Crystal record: Hf3PtSi4 (Pm)

This crystal was modelled from Ti3PtSi4 (Pm; itself made from TiSi by substitution) by replacing Ti by Hf.

How was it computed?
The DFT code relaxed the cell in PBEsol, with the DFT code's soft PAW datasets, plane waves to 420 eV, Gaussian smearing of 0.1 eV. A copy was also relaxed with the machine-learned potential MACE-MPA-0.

Computing times, on virtual CPUs of a shared Intel Xeon (Granite Rapids) server
Method | k-points | One run
PBEsol | 8×11×6 | 3.6 min on 2 CPUs
r2SCAN | 8×11×6 | 5.9 min on 1 CPU
MACE-MPA-0 | n/a | under 1 s on 1 CPU
One run is the wall time to compute the 8-atom cell from scratch, at fixed geometry with those k-points, plus any analysis of its bands, orbitals and charges, which differs between methods.

The density of states is a broadened average over interpolated bands, and can be 20% or more from the value at the Fermi level itself.

What does the calculation predict?
Property | PBEsol | MACE-MPA-0
Formation energy (eV/atom) | −0.680 | −0.619
Volume per atom (Å³) | 16.42 | 16.80
Bulk modulus (GPa) | n/a | 121
Density of states at E_F (states/eV per atom) | 0.34 | n/a

It has no band gap in PBEsol.

What is known of its stability?
At 0 K, MACE-MPA-0 finds it unstable, with imaginary vibration in a supercell of 64 atoms (down to 33i cm⁻¹).

Where are the atoms?
The crystal is monoclinic (Pm). Its primitive cell in JSON:
{"lattice_angstrom": [[5.2915, 0.0, -0.3353], [0.0, -3.6879, 0.0], [0.4464, 0.0, -6.7591]], "species": ["Si", "Si", "Si", "Si", "Hf", "Hf", "Hf", "Pt"], "fractional": [[0.849, 0.5, 0.4379], [0.0836, 0.0, 0.6043], [0.3792, 0.0, 0.0448], [0.7, 0.5, 0.9053], [0.366, 0.5, 0.3328], [0.5758, 0.0, 0.6509], [0.8644, 0.0, 0.1468], [0.1821, 0.5, 0.8773]]}